TiNi2Si6 (Immm)

The starting structure is that of NiSi2 (Fm-3m), with 1/3 of the Ni replaced by Ti in one ordered arrangement.

Method
Structure relaxed by r2SCAN in the program VASP. Relaxed separately: PBEsol (VASP) and the machine-learned potential MACE-MPA-0.

Computing times, on virtual CPUs of a shared Intel Xeon server
Method | k-points | One run
r2SCAN (VASP) | 10×10×10 | not given
r2SCAN (GPAW) | 10×10×10 | 10 min on 8 CPUs
PBEsol (VASP) | 10×10×10 | not given
TASK (VASP) | 10×10×10 | not given
MACE-MPA-0 | n/a | under 1 s on 1 CPU
One run is the wall time to compute the 9-atom cell from scratch, at fixed geometry with those k-points, plus any analysis of its bands, orbitals and charges, which differs between methods.

The properties listed below are for a state with no moment on Ni. The density of states is a broadened average over interpolated bands, and can be 20% or more from the value at the Fermi level itself.

Structure
The crystal is orthorhombic (Immm). Its primitive cell in POSCAR format:
TiNi2Si6
1.0
0 -3.6476 0
0 0 6.5048
-5.3239 1.8238 -3.2524
Si Ti Ni
6 1 2
Direct
0.6696 0.9503 0.3391
0.3304 0.0497 0.6609
0 0.2074 0
0.6696 0.3888 0.3391
0.3304 0.6112 0.6609
0 0.7926 0
0.5 0.5 0
0.809 0.809 0.618
0.191 0.191 0.382

Properties
Method | Formation energy (eV/atom) | Volume per atom (Å³) | Bulk modulus (GPa) | Density of states at E_F (states/eV per atom)
r2SCAN | −0.265 | 14.04 | n/a | 0.41
PBEsol | −0.365 | 13.94 | n/a | 0.43
MACE-MPA-0 | −0.278 | 14.12 | 121 | n/a

It has no band gap in r2SCAN, and the states at the Fermi level are mainly Ti d and Ni d.

Stability
At 0 K, MACE-MPA-0 finds a vibration that is very soft or unstable.